Hexagonal Be2Nb from first principles

This crystal was modelled from Be2Zr (P6/mmm) by replacing Zr by Nb.

Method
Our DFT code relaxed the cell in r2SCAN, with our DFT code's soft PAW datasets, plane waves to 500 eV, Gaussian smearing of 0.1 eV. A copy was also relaxed with the hybrid HSE06 (our DFT code).

Computing times, on virtual CPUs of a shared Intel Xeon server
Method | k-points | One run
r2SCAN (our DFT code) | 12×12×13 | 40 s on 1 CPU
r2SCAN (VASP) | 12×12×13 | not given
MS-B86bl (VASP) | 12×12×13 | not given
LAK (VASP) | 12×12×13 | not given
HSE06 (our DFT code) | 10×10×11 | 43 s on 2 CPUs
HISS (our DFT code) | 10×10×11 | 38 s on 2 CPUs
RPA@r2SCAN (VASP) | n/a | not given
PBEsol+DMFT (w2dynamics) | 20×20×20 | not given
One run is the wall time to compute the 3-atom cell from scratch, at fixed geometry with those k-points, plus any analysis of its bands, orbitals and charges, which differs between methods. The RPA's time for a cell covers about twenty starts of its program, on the primitive cell and several k-meshes, which count as one run. DMFT's k-points and times are for primitive cells, which can have fewer atoms, and one run covers its bands and all the iterations of its loop.

The plasma energy is the unscreened one, from the bands' slopes on the Fermi surface, which was sampled on a fine grid of its own, and not on the k-mesh. It is not the plasmon's energy, which is shifted by transitions between bands. Among metals that have been measured, Drude fits to optical data mostly come within 10% of such values for simple and noble metals. They are up to about 40% lower for transition metals and their compounds, and lower still for strongly correlated ones. The mean over directions is a root mean square, and can be far from the value in any one direction: here the values in the basal plane and along c differ by a factor of up to 2.1. The product ρλ of resistivity and mean free path follows from the Fermi surface alone, which was sampled on a fine grid of its own, and not on the k-mesh. It assumes one mean free path λ for all electrons, and gives neither ρ nor λ by itself. The smaller it is, the less resistivity a thin film's or wire's surfaces add. As a guide to real films it is rough: among metals that have been measured, fits to resistivity against thickness match it for some, and are larger for most, at times tenfold. The mean over directions is a harmonic one, and can be far from the value in any one direction: here the values in the basal plane and along c differ by a factor of up to 4.0. HSE06 tends to make a metal's bands too wide and its moments too large, so a GGA is often nearer to measurement.

Properties
Method | Formation energy (eV/atom) | Volume per atom (Å³) | Drude plasma energy (mean over directions), in eV | Resistivity times mean free path, ρλ (mean over directions), in 10⁻¹⁶ Ω m²
r2SCAN | −0.214 | 11.61 | 4.80 | 12.0
HSE06 | −0.242 | 11.46 | n/a | n/a

It has no band gap in r2SCAN, and the states at the Fermi level are mainly Nb d. It has none in HSE06 or HISS either. Dynamical mean-field theory (PBEsol+DMFT in w2dynamics; U = 3 eV and J = 0.48 eV on Nb d) describes the paramagnet at 600 K. Such results depend on U and J. The paramagnet is a Fermi liquid. It has a mass enhancement of 1.1 and no large unscreened d moment.

Stability
At 0 K, PBEsol in our DFT code finds an imaginary vibration in a supercell of 192 atoms, which may only come from too few k-points, though LDA in the program GPAW finds no imaginary vibration at the zone centre. The RPA's numerical error is about 5 meV per atom in a crystal with a clear gap and 15 in one without, or at times three times that, so it doesn't resolve smaller differences. In RPA@r2SCAN (VASP), at the r2SCAN geometry, this crystal's formation energy from the elements is −0.209 eV/atom.

Structure
data_Be2Nb
_symmetry_space_group_name_H-M 'P6/mmm'
_symmetry_Int_Tables_number 191
_cell_length_a 3.65
_cell_length_b 3.65
_cell_length_c 3.019
_cell_angle_alpha 90
_cell_angle_beta 90
_cell_angle_gamma 120
loop_
_atom_site_label
_atom_site_fract_x
_atom_site_fract_y
_atom_site_fract_z
Be1 0.3333 0.6667 0.5
Nb1 0 0 0